Relaxed structures: Ba2GaAl4Si3

One point defect at a time was put into Ba2GaAl4Si3: Ga-on-Al antisite (site 2 of 3); Ba vacancy. The perfect cell has 30 atoms. Its lattice was held, and the atoms relaxed.

Ba2GaAl4Si3 (P-4m2), relaxed in PBEsol:
{"group": "P-4m2", "cell": {"a": 4.62, "c": 10.063}, "sites": [["Al", "1c", 0.5, 0.5, 0.5], ["Al", "1d", 0, 0, 0.5], ["Al", "2g", 0, 0.5, 0.1229], ["Ba", "2g", 0, 0.5, 0.7548], ["Ga", "1a", 0, 0, 0], ["Si", "1b", 0.5, 0.5, 0], ["Si", "2g", 0, 0.5, 0.3797]]}

A neutral Ga-on-Al antisite (site 2 of 3) in Ba2GaAl4Si3 (P-4m2), 30-atom cell, relaxed in r2SCAN:
{"group": "C222", "cell": {"a": 6.597, "b": 19.792, "c": 10.175}, "sites": [["Al", "2c", 0, 0.5, 0.5], ["Al", "4h", 0, 0.1673, 0.5], ["Al", "4h", 0, 0.3326, 0.5], ["Al", "4k", 0.25, 0.25, 0.1211], ["Al", "8l", 0.249, 0.4167, 0.8776], ["Ba", "4k", 0.25, 0.25, 0.7564], ["Ba", "8l", 0.2475, 0.0831, 0.246], ["Ga", "2a", 0, 0, 0], ["Ga", "2d", 0, 0, 0.5], ["Ga", "4g", 0, 0.3337, 0], ["Si", "2b", 0, 0.5, 0], ["Si", "4g", 0, 0.1662, 0], ["Si", "4k", 0.25, 0.25, 0.3794], ["Si", "8l", 0.2466, 0.4156, 0.6196]]}

A neutral Ga-on-Al antisite (site 2 of 3) in Ba2GaAl4Si3 (P-4m2), 30-atom cell, relaxed in PBEsol:
{"group": "C222", "cell": {"a": 6.534, "b": 19.601, "c": 10.063}, "sites": [["Al", "2c", 0, 0.5, 0.5], ["Al", "4h", 0, 0.1673, 0.5], ["Al", "4h", 0, 0.3327, 0.5], ["Al", "4k", 0.25, 0.25, 0.1221], ["Al", "8l", 0.2493, 0.4167, 0.8764], ["Ba", "4k", 0.25, 0.25, 0.7556], ["Ba", "8l", 0.248, 0.0832, 0.2467], ["Ga", "2a", 0, 0, 0], ["Ga", "2d", 0, 0, 0.5], ["Ga", "4g", 0, 0.3337, 0], ["Si", "2b", 0, 0.5, 0], ["Si", "4g", 0, 0.1662, 0], ["Si", "4k", 0.25, 0.25, 0.3787], ["Si", "8l", 0.2476, 0.4158, 0.62]]}

A neutral Ba vacancy in Ba2GaAl4Si3 (P-4m2), 30-atom cell, relaxed in r2SCAN:
29
Lattice="-4.665 -4.665 0 0 0 -10.175 9.33 -4.665 0" pbc="T T T"
Ga 0 -4.665 -10.163
Si 2.332 -2.332 -10.167
Ga 4.63 -9.276 -10.119
Si 2.367 -7.043 -10.143
Si 6.963 -6.952 -10.143
Ga 4.699 -4.719 -10.119
Al 2.392 -4.743 -8.904
Al -2.392 -4.587 -8.904
Al 6.997 -4.665 -8.848
Ba 0.011 -2.334 -7.677
Ba 4.654 -2.331 -7.677
Si -2.329 -4.668 -6.323
Si 2.329 -4.662 -6.323
Si 6.997 -4.665 -6.323
Al 4.669 -9.225 -5.171
Al 2.44 -6.994 -5.173
Al 6.89 -7.001 -5.173
Al 4.661 -4.77 -5.171
Al 0 -4.665 -5.057
Al 2.332 -2.332 -5.056
Si 4.692 -2.36 -3.885
Si -0.027 -2.305 -3.885
Si 4.665 -6.997 -3.821
Ba 2.346 -4.68 -2.487
Ba 6.997 -4.665 -2.535
Ba -2.346 -4.65 -2.487
Al 4.665 -6.997 -1.231
Al 4.679 -2.351 -1.245
Al -0.014 -2.314 -1.245

A neutral Ba vacancy in Ba2GaAl4Si3 (P-4m2), 30-atom cell, relaxed in PBEsol:
29
Lattice="-4.6201 -4.6201 0 0 0 -10.0633 9.2402 -4.6201 0" pbc="T T T"
Ga 0 -4.62 -10.056
Si 2.31 -2.31 -10.056
Ga 4.585 -9.195 -10.012
Si 2.33 -6.974 -10.037
Si 6.91 -6.886 -10.037
Ga 4.655 -4.665 -10.012
Al 2.362 -4.688 -8.805
Al -2.362 -4.552 -8.805
Al 6.93 -4.62 -8.744
Ba 0.014 -2.314 -7.587
Ba 4.606 -2.306 -7.587
Si -2.3 -4.632 -6.258
Si 2.3 -4.608 -6.258
Si 6.93 -4.62 -6.248
Al 4.627 -9.15 -5.107
Al 2.403 -6.923 -5.109
Al 6.838 -6.937 -5.109
Al 4.613 -4.71 -5.107
Al 0 -4.62 -4.998
Al 2.31 -2.31 -4.997
Si 4.62 -6.93 -3.77
Si -0.033 -2.278 -3.836
Si 4.653 -2.342 -3.836
Ba -2.324 -4.605 -2.465
Ba 2.324 -4.635 -2.465
Ba 6.93 -4.62 -2.513
Al 4.62 -6.93 -1.226
Al -0.012 -2.291 -1.244
Al 4.633 -2.329 -1.244
